Relaxed structures from a DFT study of interstitial Cr in GeSe (Pnma)

They can include metastable forms and reference structures, such as a clean host or a free molecule. Learned potentials proposed many of the starting structures, and made any amorphous part.

A periodic cell (CrGe24Se24, charge +4, atomic moments summing to 1.9 μB), relaxed in r2SCAN+rVV10:
49
Lattice="0 -3.7969 -9.0978 0 -11.3908 0 -10.9665 0 -4.5489" pbc="T T T"
Ge -9.756 -14.295 -13.07
Ge -9.805 -10.385 -13.144
Ge -9.698 -6.573 -13.099
Se -9.37 -12.29 -11.442
Se -9.349 -8.52 -11.427
Se -9.292 -4.711 -11.384
Ge -6.77 -12.23 -10.665
Ge -6.83 -4.683 -10.736
Ge -6.488 -8.442 -10.582
Ge -1.433 -8.566 -9.675
Ge -1.337 -12.332 -9.65
Ge -1.352 -4.835 -9.605
Se -3.84 -12.447 -9.062
Se -3.942 -8.585 -9.096
Se -7.214 -2.762 -9.085
Se -7.105 -10.355 -9
Se -7.155 -6.553 -9.035
Se -3.86 -4.805 -8.941
Ge -9.668 -6.616 -8.595
Ge -9.593 -10.391 -8.473
Ge -9.631 -2.754 -8.471
Ge -4.231 -10.541 -7.446
Ge -4.191 -6.747 -7.303
Ge -4.116 -2.87 -7.298
Se -1.653 -10.505 -6.948
Se -9.381 -8.461 -6.861
Se -9.398 -4.692 -6.927
Se -9.332 -12.28 -6.818
Se -1.613 -6.62 -6.831
Se -1.554 -2.983 -6.741
Ge -6.897 -8.345 -6.294
Ge -6.83 -12.319 -6.244
Ge -6.869 -4.644 -6.231
Ge -0.603 -8.492 -5.626
Ge -0.457 -12.638 -5.378
Ge -1.327 -4.842 -5
Se -7.238 -10.33 -4.657
Se -7.31 -6.537 -4.565
Se -3.85 -12.236 -4.492
Cr -1.945 -10.534 -4.473
Se -3.789 -8.763 -4.526
Se -3.809 -4.82 -4.517
Se -7.207 -2.792 -4.526
Ge -5.047 -10.48 -3.141
Ge -4.12 -6.787 -2.883
Ge -4.142 -2.834 -2.883
Se -1.693 -6.693 -2.24
Se -1.689 -2.854 -2.247
Se -1.82 -10.496 -2.045

A periodic cell (CrGe24Se24, charge +2, atomic moments summing to 3.3 μB), relaxed in r2SCAN+rVV10:
49
Lattice="0 -3.7969 -9.0978 0 -11.3908 0 -10.9665 0 -4.5489" pbc="T T T"
Ge -9.72 -14.296 -13.107
Se -9.33 -12.304 -11.485
Se -9.292 -8.526 -11.482
Se -9.282 -4.728 -11.428
Ge -6.772 -12.252 -10.675
Ge -6.686 -8.462 -10.66
Ge -6.826 -4.69 -10.747
Ge -1.407 -12.323 -9.573
Ge -1.419 -8.576 -9.638
Ge -1.404 -4.838 -9.543
Se -3.898 -12.436 -9.107
Se -3.908 -8.587 -9.06
Se -7.203 -6.58 -9.054
Se -7.217 -2.785 -9.092
Se -7.162 -10.363 -9.023
Se -3.9 -4.82 -8.97
Ge -9.68 -6.63 -8.52
Ge -9.687 -2.799 -8.508
Ge -9.653 -10.419 -8.433
Ge -4.231 -10.541 -7.443
Ge -4.147 -6.758 -7.271
Ge -4.192 -2.88 -7.333
Se -1.623 -10.481 -6.884
Se -9.376 -4.705 -6.88
Se -9.314 -12.321 -6.817
Se -9.355 -8.48 -6.815
Se -1.565 -6.598 -6.81
Se -1.633 -2.921 -6.777
Ge -6.797 -12.346 -6.285
Ge -6.843 -8.407 -6.334
Ge -6.84 -4.685 -6.259
Ge -0.571 -12.482 -5.471
Ge -0.523 -8.418 -5.477
Ge -1.313 -4.756 -5.04
Se -7.213 -10.374 -4.679
Se -7.194 -6.585 -4.582
Se -7.152 -2.815 -4.567
Se -3.889 -12.295 -4.471
Se -3.86 -8.658 -4.508
Se -3.787 -4.787 -4.516
Cr -2.068 -10.469 -4.389
Ge -9.686 -6.618 -4.115
Ge -9.649 -2.795 -4.066
Ge -5.035 -10.467 -3.145
Ge -4.137 -6.73 -2.856
Ge -4.169 -2.847 -2.848
Se -1.696 -6.701 -2.215
Se -1.7 -2.853 -2.202
Se -1.593 -10.482 -2.021

A periodic cell (CrGe24Se24, atomic moments summing to 3.3 μB), relaxed in r2SCAN+rVV10:
49
Lattice="0 -3.7969 -9.0978 0 -11.3908 0 -10.9665 0 -4.5489" pbc="T T T"
Ge -9.734 -14.237 -13.077
Se -9.289 -12.266 -11.519
Se -9.205 -8.537 -11.547
Se -9.335 -4.735 -11.439
Ge -6.858 -12.29 -10.766
Ge -6.746 -8.472 -10.792
Ge -6.892 -4.714 -10.767
Ge -1.354 -4.785 -9.583
Se -3.771 -12.445 -9.11
Se -7.184 -10.38 -9.126
Se -7.193 -6.618 -9.109
Se -7.219 -2.797 -9.107
Se -3.755 -8.593 -9.021
Se -3.836 -4.831 -8.967
Ge -9.718 -6.657 -8.561
Ge -9.663 -10.392 -8.497
Ge -9.696 -2.82 -8.484
Ge -4.033 -10.559 -7.423
Ge -4.069 -6.769 -7.259
Ge -4.118 -2.877 -7.341
Se -9.286 -8.486 -6.851
Se -9.286 -12.308 -6.832
Se -1.485 -10.489 -6.836
Se -9.325 -4.7 -6.805
Se -1.637 -2.884 -6.68
Se -1.572 -6.711 -6.6
Ge -6.739 -8.42 -6.371
Ge -6.766 -12.336 -6.338
Ge -6.813 -4.656 -6.28
Ge -0.781 -12.369 -5.217
Ge -0.763 -8.533 -5.022
Ge -1.343 -4.761 -4.968
Se -7.238 -10.388 -4.724
Se -7.074 -6.586 -4.622
Se -7.113 -2.775 -4.591
Se -4.061 -12.336 -4.486
Se -4.124 -8.596 -4.51
Se -3.831 -4.76 -4.476
Cr -2.408 -10.428 -4.434
Ge -9.558 -6.578 -4.192
Ge -9.602 -2.833 -4.108
Ge -5.181 -10.466 -3.12
Ge -4.225 -6.702 -2.821
Ge -4.208 -2.836 -2.801
Se -1.71 -6.726 -2.286
Se -1.69 -2.82 -2.234
Se -1.528 -10.49 -2.117
Ge -1.296 -4.772 -0.62
Ge -1.289 -8.556 -0.543

A periodic cell (CrGe24Se24, charge +1, atomic moments summing to 2.7 μB), relaxed in r2SCAN+rVV10:
49
Lattice="0 -3.7969 -9.0978 0 -11.3908 0 -10.9665 0 -4.5489" pbc="T T T"
Se -9.352 -8.497 -11.605
Se -9.43 -12.24 -11.504
Se -9.272 -4.688 -11.43
Ge -6.964 -12.25 -10.746
Ge -6.897 -8.416 -10.689
Ge -6.815 -4.671 -10.721
Ge -1.393 -12.332 -9.57
Ge -1.476 -8.527 -9.617
Ge -1.421 -4.804 -9.546
Se -7.36 -10.346 -9.098
Se -3.953 -8.538 -9.119
Se -7.254 -2.755 -9.116
Se -3.863 -12.357 -9.009
Se -7.307 -6.551 -9.027
Se -3.918 -4.774 -8.936
Ge -9.704 -2.996 -8.473
Ge -9.789 -10.457 -8.361
Ge -9.789 -6.581 -8.362
Ge -4.138 -10.389 -7.382
Ge -4.178 -6.729 -7.305
Ge -4.132 -2.807 -7.269
Se -1.607 -10.387 -6.977
Se -1.593 -6.563 -6.899
Se -9.366 -12.39 -6.82
Se -9.399 -8.544 -6.78
Se -1.566 -2.91 -6.741
Se -9.417 -4.845 -6.509
Ge -6.826 -12.329 -6.309
Ge -6.835 -8.451 -6.32
Ge -6.851 -4.74 -6.21
Ge -0.61 -8.433 -5.622
Ge -0.293 -12.745 -5.252
Ge -1.333 -4.8 -5.076
Se -7.157 -10.374 -4.633
Se -7.093 -2.792 -4.562
Se -3.759 -12.251 -4.542
Cr -1.743 -10.696 -4.5
Se -3.668 -8.698 -4.522
Se -7.097 -6.647 -4.533
Se -3.797 -4.804 -4.531
Ge -9.642 -6.548 -4.363
Ge -9.596 -2.7 -4.135
Ge -9.67 -10.454 -4.014
Ge -4.791 -10.471 -3.103
Ge -4.114 -6.786 -2.891
Ge -4.132 -2.812 -2.907
Se -1.684 -6.677 -2.171
Se -1.682 -2.824 -2.228
Se -1.87 -10.499 -2.043

A periodic cell (CrGe24Se24, charge +1, atomic moments summing to 3.9 μB), relaxed in r2SCAN+rVV10:
49
Lattice="0 -3.7969 -9.0978 0 -11.3908 0 -10.9665 0 -4.5489" pbc="T T T"
Se -9.348 -8.538 -11.557
Se -9.374 -12.258 -11.542
Se -9.337 -4.704 -11.459
Ge -6.847 -8.445 -10.752
Ge -6.898 -4.684 -10.77
Ge -6.879 -12.274 -10.742
Ge -1.433 -12.371 -9.595
Ge -1.416 -8.563 -9.625
Ge -1.414 -4.799 -9.579
Se -3.911 -12.417 -9.061
Se -7.182 -10.368 -9.101
Se -3.89 -8.568 -9.054
Se -7.292 -6.587 -9.096
Se -7.29 -2.779 -9.114
Se -3.886 -4.843 -8.918
Ge -9.614 -10.431 -8.44
Ge -9.751 -6.634 -8.448
Ge -9.742 -2.814 -8.438
Ge -4.12 -10.506 -7.402
Ge -4.164 -2.876 -7.304
Ge -4.13 -6.776 -7.242
Se -1.557 -10.505 -7.013
Se -9.283 -12.307 -6.795
Se -9.306 -8.515 -6.806
Se -1.563 -6.634 -6.756
Se -1.618 -2.92 -6.758
Se -9.353 -4.712 -6.747
Ge -6.761 -8.448 -6.258
Ge -6.73 -12.293 -6.209
Ge -6.813 -4.669 -6.236
Ge -0.499 -12.523 -5.4
Ge -0.491 -8.417 -5.391
Ge -1.301 -4.763 -5.036
Cr -2.005 -10.494 -4.566
Se -7.175 -10.364 -4.573
Se -7.132 -6.576 -4.557
Se -3.901 -12.317 -4.513
Se -3.862 -8.661 -4.512
Se -3.784 -4.796 -4.523
Se -7.127 -2.796 -4.531
Ge -9.65 -6.589 -4.26
Ge -9.702 -10.46 -4.07
Ge -9.646 -2.76 -4.122
Ge -4.767 -10.49 -2.995
Ge -4.152 -6.738 -2.868
Ge -4.175 -2.853 -2.869
Se -1.713 -6.697 -2.2
Se -1.707 -2.846 -2.21
Se -1.905 -10.496 -2.068

A periodic cell (CrGe24Se24, charge +3, atomic moments summing to 2.6 μB), relaxed in r2SCAN+rVV10:
49
Lattice="0 -3.7969 -9.0978 0 -11.3908 0 -10.9665 0 -4.5489" pbc="T T T"
Ge -9.773 -14.322 -13.068
Ge -9.8 -10.385 -13.145
Ge -9.692 -6.607 -13.107
Se -9.375 -12.304 -11.45
Se -9.338 -8.534 -11.415
Se -9.302 -4.735 -11.383
Ge -6.833 -4.69 -10.751
Ge -6.745 -12.214 -10.648
Ge -6.427 -8.452 -10.556
Ge -1.46 -8.574 -9.66
Ge -1.404 -12.344 -9.617
Ge -1.39 -4.828 -9.567
Se -3.907 -12.446 -9.109
Se -3.963 -8.587 -9.085
Se -7.218 -2.766 -9.099
Se -7.121 -10.348 -8.981
Se -7.129 -6.558 -9.029
Se -3.896 -4.797 -8.961
Ge -9.636 -6.627 -8.599
Ge -9.639 -2.762 -8.489
Ge -9.636 -10.391 -8.437
Ge -4.278 -10.552 -7.445
Ge -4.191 -6.727 -7.282
Ge -4.168 -2.862 -7.314
Se -1.665 -10.493 -6.958
Se -1.595 -6.595 -6.85
Se -9.386 -4.697 -6.933
Se -9.336 -12.299 -6.813
Se -9.39 -8.451 -6.84
Se -1.57 -2.945 -6.764
Ge -6.901 -8.388 -6.306
Ge -6.835 -12.336 -6.243
Ge -6.856 -4.663 -6.231
Ge -0.59 -8.471 -5.62
Ge -0.471 -12.593 -5.423
Ge -1.304 -4.802 -5.034
Se -7.254 -10.355 -4.648
Se -7.301 -6.559 -4.574
Se -3.845 -12.231 -4.474
Cr -1.966 -10.52 -4.477
Se -3.797 -8.743 -4.529
Se -3.783 -4.799 -4.523
Se -7.191 -2.814 -4.52
Ge -5.038 -10.456 -3.133
Ge -4.093 -6.762 -2.883
Ge -4.12 -2.832 -2.875
Se -1.677 -6.7 -2.23
Se -1.677 -2.847 -2.224
Se -1.636 -10.502 -2.073

A periodic cell (CrGe24Se24, charge +3, atomic moments summing to 2.6 μB), relaxed in r2SCAN+rVV10:
49
Lattice="0 -3.7969 -9.0978 0 -11.3908 0 -10.9665 0 -4.5489" pbc="T T T"
Ge -9.675 -10.402 -13.091
Ge -9.585 -6.547 -12.952
Ge -9.698 -14.187 -12.917
Se -9.384 -12.254 -11.355
Se -9.345 -8.478 -11.424
Se -9.294 -4.695 -11.301
Ge -6.869 -12.199 -10.824
Ge -6.753 -4.702 -10.757
Ge -6.788 -8.466 -10.746
Ge -1.29 -8.631 -9.554
Se -3.634 -12.554 -9.05
Se -7.276 -10.362 -9.101
Se -7.104 -6.596 -9.053
Se -7.153 -2.746 -9.129
Cr -1.809 -14.409 -8.995
Se -3.759 -8.618 -9.027
Se -3.745 -4.66 -9.033
Ge -9.792 -10.395 -8.59
Ge -9.612 -6.562 -8.615
Ge -9.672 -2.917 -8.554
Ge -4.782 -2.881 -7.593
Ge -4.038 -10.596 -7.392
Ge -4.083 -6.633 -7.399
Se -9.374 -12.318 -6.887
Se -9.329 -8.504 -6.901
Se -9.262 -4.726 -6.859
Se -1.633 -10.485 -6.712
Se -1.648 -6.654 -6.719
Se -1.774 -2.919 -6.561
Ge -6.812 -4.688 -6.188
Ge -6.832 -12.202 -6.125
Ge -6.755 -8.47 -6.103
Ge -1.376 -12.346 -5.019
Ge -1.427 -8.567 -5.028
Ge -1.386 -4.831 -4.969
Se -3.859 -12.404 -4.465
Se -7.229 -10.349 -4.455
Se -3.91 -8.566 -4.538
Se -7.184 -6.574 -4.5
Se -7.211 -2.751 -4.532
Se -3.881 -4.792 -4.355
Ge -4.16 -10.461 -2.843
Ge -4.158 -6.748 -2.72
Ge -4.116 -2.837 -2.704
Se -1.588 -10.462 -2.367
Se -1.563 -6.585 -2.294
Se -1.516 -2.971 -2.17
Ge -0.583 -8.432 -1.012
Ge -0.389 -1.332 -0.755

A periodic cell (CrGe24Se24, charge +3, atomic moments summing to 2.6 μB), relaxed in r2SCAN+rVV10:
49
Lattice="0 -3.7969 -9.0978 0 -11.3908 0 -10.9665 0 -4.5489" pbc="T T T"
Ge -9.734 -6.64 -13.069
Ge -10.34 -14.275 -12.67
Se -9.203 -8.551 -11.485
Se -9.374 -12.273 -11.324
Se -9.416 -4.828 -11.275
Ge -6.854 -12.341 -10.851
Ge -6.741 -8.498 -10.799
Ge -6.859 -4.691 -10.835
Ge -1.351 -4.826 -9.624
Se -7.076 -10.423 -9.173
Se -3.71 -12.408 -9.053
Se -3.731 -8.579 -9.098
Se -7.092 -6.623 -9.122
Se -7.126 -2.812 -9.13
Se -3.795 -4.808 -8.957
Ge -9.537 -10.423 -8.687
Ge -9.562 -6.658 -8.674
Ge -9.589 -2.863 -8.622
Ge -3.763 -10.475 -7.569
Ge -4.115 -6.742 -7.31
Ge -4.089 -2.901 -7.325
Se -9.308 -12.305 -6.962
Se -9.336 -4.769 -6.966
Se -9.292 -8.558 -6.919
Se -1.456 -10.453 -6.789
Se -1.661 -6.685 -6.656
Se -1.608 -2.89 -6.6
Ge -6.878 -4.72 -6.365
Ge -7.034 -12.278 -6.117
Ge -7.034 -8.61 -6.064
Cr -5.294 -10.453 -5.617
Ge -1.259 -12.291 -5.008
Ge -1.289 -8.573 -5.039
Ge -1.381 -4.85 -4.876
Se -7.155 -6.637 -4.626
Se -3.917 -4.804 -4.558
Se -7.226 -2.831 -4.632
Se -3.833 -12.287 -4.544
Se -3.831 -8.72 -4.465
Se -7.442 -10.443 -4.337
Ge -9.662 -6.668 -4.012
Ge -4.343 -6.685 -2.874
Ge -4.368 -2.933 -2.896
Ge -4.086 -10.534 -2.648
Se -1.786 -6.725 -2.321
Se -1.814 -2.836 -2.287
Se -1.615 -10.507 -2.19
Ge -1.265 -4.763 -0.732
Ge -1.249 -8.548 -0.614

A periodic cell (CrGe24Se24, charge +2, atomic moments summing to 3.3 μB), relaxed in r2SCAN+rVV10:
49
Lattice="0 -3.7969 -9.0978 0 -11.3908 0 -10.9665 0 -4.5489" pbc="T T T"
Ge -9.644 -10.419 -13.089
Se -9.326 -12.332 -11.429
Se -9.301 -8.495 -11.432
Se -9.266 -4.703 -11.443
Ge -6.767 -4.675 -10.985
Ge -6.826 -12.199 -10.928
Ge -6.81 -8.542 -10.906
Ge -1.289 -12.422 -9.476
Ge -1.328 -4.722 -9.538
Ge -1.336 -8.532 -9.449
Se -7.108 -2.795 -9.261
Se -3.873 -12.307 -9.151
Se -7.163 -10.384 -9.18
Se -7.12 -6.582 -9.236
Se -3.92 -4.788 -9.187
Se -3.901 -8.652 -9.086
Ge -9.618 -10.428 -8.562
Ge -9.606 -6.619 -8.465
Ge -9.589 -2.808 -8.465
Ge -4.888 -2.751 -7.831
Ge -5.041 -6.968 -7.669
Ge -4.205 -10.508 -7.368
Se -9.166 -12.295 -6.857
Se -9.208 -8.523 -6.858
Se -1.73 -10.483 -6.758
Se -9.182 -4.71 -6.828
Se -1.744 -6.571 -6.722
Cr -3.681 -4.885 -6.685
Se -1.82 -2.975 -6.727
Ge -6.704 -12.302 -6.221
Ge -6.793 -8.494 -6.171
Ge -6.752 -4.709 -6.136
Ge -1.345 -12.414 -5.115
Ge -1.357 -8.521 -5.105
Ge -1 -4.748 -5.12
Se -7.059 -10.415 -4.545
Se -7.106 -6.605 -4.51
Se -7.082 -2.805 -4.537
Se -3.753 -12.391 -4.422
Se -3.775 -8.607 -4.416
Se -3.545 -4.843 -4.243
Ge -9.601 -10.419 -4.041
Ge -9.609 -2.818 -4.032
Ge -3.995 -10.519 -2.721
Ge -3.996 -2.86 -2.708
Ge -4.025 -6.811 -2.647
Se -1.517 -10.46 -2.161
Se -1.54 -2.875 -2.093
Se -1.534 -6.698 -2.03

A periodic cell (CrGe24Se24, charge +1, atomic moments summing to 3.9 μB), relaxed in r2SCAN+rVV10:
49
Lattice="0 -3.7969 -9.0978 0 -11.3908 0 -10.9665 0 -4.5489" pbc="T T T"
Ge -9.789 -10.443 -13.124
Se -9.402 -8.438 -11.545
Se -9.376 -4.705 -11.535
Se -9.364 -12.277 -11.443
Ge -6.921 -12.247 -10.754
Ge -6.926 -8.411 -10.713
Ge -6.871 -4.655 -10.709
Ge -1.433 -4.739 -9.671
Ge -1.413 -12.362 -9.576
Ge -1.383 -8.502 -9.627
Se -3.87 -8.646 -9.169
Se -7.305 -10.332 -9.107
Se -7.302 -6.538 -9.06
Se -3.908 -4.752 -9.064
Se -7.292 -2.763 -9.074
Se -3.912 -12.38 -8.978
Ge -9.772 -10.374 -8.466
Ge -9.76 -2.789 -8.472
Ge -9.823 -6.598 -8.333
Ge -4.17 -6.748 -7.487
Ge -4.192 -10.427 -7.358
Ge -4.151 -2.936 -7.274
Se -1.622 -6.673 -6.955
Se -9.388 -12.259 -6.785
Se -9.317 -8.519 -6.775
Se -9.347 -4.632 -6.782
Se -1.679 -10.462 -6.739
Se -1.601 -2.798 -6.731
Ge -6.776 -8.507 -6.279
Ge -6.805 -4.574 -6.328
Ge -6.844 -12.229 -6.247
Ge -0.613 -8.609 -5.397
Ge -0.532 -4.589 -5.366
Ge -1.374 -12.305 -5.008
Se -7.266 -6.541 -4.683
Se -7.17 -2.742 -4.575
Se -3.855 -12.322 -4.513
Se -7.155 -10.36 -4.545
Se -4.014 -8.445 -4.455
Cr -2.184 -6.608 -4.508
Se -4.021 -4.803 -4.507
Ge -9.688 -2.767 -4.242
Ge -9.671 -10.332 -4.118
Ge -5.145 -6.613 -3.122
Ge -4.237 -2.877 -2.856
Ge -4.236 -10.385 -2.831
Se -1.76 -2.863 -2.253
Se -1.741 -10.391 -2.222
Se -1.506 -6.652 -2.113

A periodic cell (CrGe24Se24, charge +1, atomic moments summing to 3.9 μB), relaxed in r2SCAN+rVV10:
49
Lattice="0 -3.7969 -9.0978 0 -11.3908 0 -10.9665 0 -4.5489" pbc="T T T"
Ge -9.584 -14.225 -13.02
Ge -9.748 -10.43 -13.012
Ge -9.738 -6.61 -13.007
Se -9.307 -12.314 -11.375
Se -9.287 -4.711 -11.371
Se -9.367 -8.51 -11.308
Ge -6.763 -12.269 -10.798
Ge -6.835 -8.46 -10.807
Ge -6.735 -4.681 -10.744
Ge -1.285 -8.563 -9.6
Cr -1.978 -14.303 -9.14
Se -3.832 -12.467 -9.057
Se -7.128 -10.372 -9.122
Se -3.772 -8.604 -9.085
Se -7.135 -6.592 -9.09
Se -3.89 -4.728 -9.064
Se -7.192 -2.772 -9.106
Ge -9.637 -10.387 -8.823
Ge -9.65 -6.561 -8.677
Ge -9.705 -2.865 -8.644
Ge -4.599 -2.903 -7.453
Ge -4.146 -10.537 -7.428
Ge -4.176 -6.664 -7.436
Se -9.368 -12.259 -7.007
Se -9.346 -8.538 -7.021
Se -9.34 -4.711 -6.925
Se -1.716 -6.65 -6.764
Se -1.717 -10.489 -6.74
Se -1.943 -2.907 -6.632
Ge -6.864 -12.287 -6.219
Ge -6.843 -8.44 -6.22
Ge -6.9 -4.681 -6.244
Ge -1.42 -8.559 -5.069
Ge -1.464 -12.366 -5.035
Ge -1.429 -4.814 -5.03
Se -7.164 -10.373 -4.574
Se -7.295 -6.587 -4.563
Se -7.29 -2.78 -4.584
Se -3.931 -12.416 -4.49
Se -3.895 -8.564 -4.503
Se -3.89 -4.846 -4.363
Ge -4.113 -10.489 -2.837
Ge -4.127 -6.776 -2.687
Ge -4.159 -2.884 -2.733
Se -1.546 -10.505 -2.49
Se -1.561 -6.636 -2.218
Se -1.607 -2.923 -2.225
Ge -0.482 -8.422 -0.855
Ge -0.479 -1.145 -0.865

A periodic cell (CrGe24Se24, atomic moments summing to 3.3 μB), relaxed in r2SCAN+rVV10:
49
Lattice="0 -3.7969 -9.0978 0 -11.3908 0 -10.9665 0 -4.5489" pbc="T T T"
Ge -10.639 -14.368 -12.935
Ge -10.553 -10.226 -12.859
Se -9.385 -8.489 -11.476
Se -9.436 -4.711 -11.512
Se -9.179 -12.227 -11.03
Ge -6.864 -4.614 -11.009
Ge -6.805 -8.516 -10.944
Ge -6.696 -12.247 -10.728
Se -7.109 -6.551 -9.348
Se -3.786 -12.456 -9.05
Se -6.919 -10.284 -9.082
Se -3.58 -8.639 -9.109
Se -6.991 -2.868 -9.137
Se -3.537 -4.802 -9.04
Ge -9.434 -10.391 -8.729
Ge -9.492 -2.797 -8.738
Ge -9.576 -6.594 -8.628
Ge -3.992 -10.502 -7.446
Ge -4 -6.735 -7.424
Ge -4.033 -2.982 -7.361
Se -9.296 -12.279 -7.021
Se -9.12 -8.477 -6.945
Se -9.333 -4.728 -6.944
Se -1.575 -6.721 -6.763
Se -1.511 -10.568 -6.667
Se -1.549 -2.845 -6.597
Ge -6.874 -12.245 -6.295
Ge -6.52 -8.451 -6.279
Ge -6.883 -4.742 -6.259
Ge -1.238 -8.538 -5.022
Ge -1.341 -4.864 -4.922
Ge -1.303 -12.46 -4.738
Se -7.161 -10.296 -4.655
Se -3.898 -4.882 -4.741
Se -3.848 -12.425 -4.634
Se -3.776 -8.685 -4.611
Se -7.165 -6.679 -4.588
Se -7.243 -2.774 -4.634
Cr -9.065 -8.547 -4.367
Ge -9.72 -2.814 -4.062
Ge -4.306 -6.761 -3.032
Ge -4.204 -3.008 -3.009
Ge -4.237 -10.562 -2.911
Se -1.711 -2.986 -2.596
Se -1.687 -10.519 -2.356
Se -1.721 -6.748 -2.366
Ge -1.195 -4.812 -0.813
Ge -1.403 -8.642 -0.723
Ge -1.085 -0.978 -0.675

A periodic cell (CrGe24Se24, atomic moments summing to 3.3 μB), relaxed in r2SCAN+rVV10:
49
Lattice="0 -3.7969 -9.0978 0 -11.3908 0 -10.9665 0 -4.5489" pbc="T T T"
Ge -9.675 -6.658 -13.06
Se -9.365 -12.349 -11.508
Se -9.355 -8.547 -11.384
Se -9.26 -4.73 -11.409
Ge -6.77 -12.208 -11.165
Ge -6.829 -8.414 -10.934
Ge -6.741 -4.72 -10.848
Ge -1.31 -8.512 -9.591
Ge -1.437 -4.649 -9.473
Se -3.856 -12.258 -9.278
Se -7.095 -10.422 -9.31
Se -7.139 -6.601 -9.155
Se -7.005 -2.722 -9.226
Se -3.842 -8.522 -9.061
Se -3.95 -4.788 -8.939
Ge -9.601 -6.632 -8.576
Ge -9.519 -10.426 -8.475
Ge -9.465 -2.828 -8.534
Ge -4.835 -10.41 -7.731
Ge -5.126 -3.086 -7.438
Ge -4.136 -6.723 -7.306
Se -9.186 -4.699 -6.92
Cr -3.448 -12.528 -6.827
Se -9.202 -12.338 -6.85
Se -1.622 -10.596 -6.761
Se -9.169 -8.501 -6.848
Se -1.548 -2.84 -6.776
Se -1.644 -6.685 -6.714
Ge -6.718 -4.787 -6.208
Ge -6.743 -12.363 -6.081
Ge -6.71 -8.475 -6.111
Ge -0.495 -12.389 -5.375
Ge -1.283 -8.649 -5.094
Ge -1.306 -4.698 -5.071
Se -7.184 -10.417 -4.503
Se -3.739 -8.616 -4.506
Se -3.785 -4.728 -4.535
Se -7.171 -2.891 -4.501
Se -3.929 -12.39 -4.379
Se -7.086 -6.718 -4.27
Ge -9.706 -10.529 -4.07
Ge -9.651 -6.602 -4.04
Ge -4.018 -6.676 -2.858
Ge -4.125 -10.459 -2.776
Ge -4.127 -2.909 -2.766
Se -1.542 -6.559 -2.293
Se -1.651 -10.464 -2.165
Se -1.619 -2.792 -2.115
Ge -1.357 -8.429 -0.593

A periodic cell (CrGe24Se24, charge +1, atomic moments summing to 3.9 μB), relaxed in r2SCAN+rVV10:
49
Lattice="0 -3.7969 -9.0978 0 -11.3908 0 -10.9665 0 -4.5489" pbc="T T T"
Ge -9.705 -6.632 -13.095
Se -9.273 -12.308 -11.517
Se -9.326 -8.517 -11.407
Se -9.313 -4.712 -11.442
Ge -6.715 -12.289 -10.949
Ge -6.804 -8.41 -10.925
Ge -6.818 -4.741 -10.904
Ge -1.37 -4.727 -9.552
Ge -1.334 -8.602 -9.546
Se -3.931 -12.395 -9.184
Se -7.081 -10.406 -9.238
Se -7.169 -6.591 -9.177
Se -7.119 -2.785 -9.23
Se -3.878 -8.561 -9.026
Se -3.877 -4.822 -9.046
Ge -9.635 -6.628 -8.569
Ge -9.527 -10.439 -8.469
Ge -9.595 -2.813 -8.436
Ge -4.903 -10.354 -7.602
Ge -4.909 -3 -7.643
Ge -4.152 -6.689 -7.321
Se -9.198 -8.507 -6.869
Se -9.244 -4.733 -6.852
Se -9.16 -12.311 -6.818
Se -1.493 -10.535 -6.764
Cr -3.333 -12.365 -6.727
Se -1.662 -6.658 -6.747
Se -1.532 -2.807 -6.737
Ge -6.736 -8.49 -6.206
Ge -6.78 -4.708 -6.179
Ge -6.646 -12.302 -6.031
Ge -0.403 -12.347 -5.386
Ge -1.242 -8.593 -5.102
Ge -1.298 -4.704 -5.072
Se -3.72 -8.634 -4.559
Se -7.172 -10.348 -4.498
Se -7.109 -6.603 -4.506
Se -3.775 -4.768 -4.51
Se -7.18 -2.846 -4.484
Se -4.033 -12.402 -4.349
Ge -9.699 -10.473 -4.082
Ge -9.668 -6.55 -4.05
Ge -4.064 -6.736 -2.886
Ge -4.131 -10.445 -2.8
Ge -4.119 -2.965 -2.743
Se -1.655 -10.538 -2.246
Se -1.603 -6.66 -2.205
Se -1.608 -2.883 -2.128
Ge -1.375 -8.604 -0.589
